Mo3NbN4 (Cmmm)

This crystal was built from Zr3NbN4 (Cmmm; itself made from ZrN by substitution) by replacing Zr by Mo.

How was it computed?
We optimised the atoms and lattice with plane-wave PBEsol, keeping the symmetry. For comparison we relaxed it with the machine-learned potential PET-OMAD-S.

Computing times, on virtual CPUs of a shared Intel Xeon (Granite Rapids) server
Method | k-points | One run
PBEsol | 7×7×12 | 75 s on 1 CPU
PET-OMAD-S | n/a | under 1 s on 1 CPU
One run is the wall time to compute the 8-atom cell from scratch, at fixed geometry with those k-points, plus any analysis of its bands, orbitals and charges, which differs between methods.

A machine-learned potential finds that this structure, once disturbed, distorts and gains at least 161 meV per atom. The density of states is a broadened average over interpolated bands, and can be 20% or more from the value at the Fermi level itself.

What does the calculation predict?
Method | Formation energy (eV/atom) | Volume per atom (Å³) | Density of states at E_F (states/eV per atom) | Highest phonon at Γ (cm⁻¹)
PBEsol | −0.474 | 10.00 | 0.61 | 601
PET-OMAD-S | −0.477 | 10.02 | n/a | 574

It has no band gap in PBEsol, and the states at the Fermi level are mainly Mo d.

What is known of its stability?
At 0 K, PBEsol finds it unstable against strain.

Where are the atoms?
The crystal is orthorhombic (Cmmm). Its primitive cell in POSCAR format:
Mo3NbN4
1.0
0 -4.2624 2.8114
0 4.2624 2.8114
-3.337 0 0
N Mo Nb
4 3 1
Direct
0.2445 0.2445 0
0.249 0.751 0.5
0.751 0.249 0.5
0.7555 0.7555 0
0 0.5 0
0 0 0.5
0.5 0 0
0.5 0.5 0.5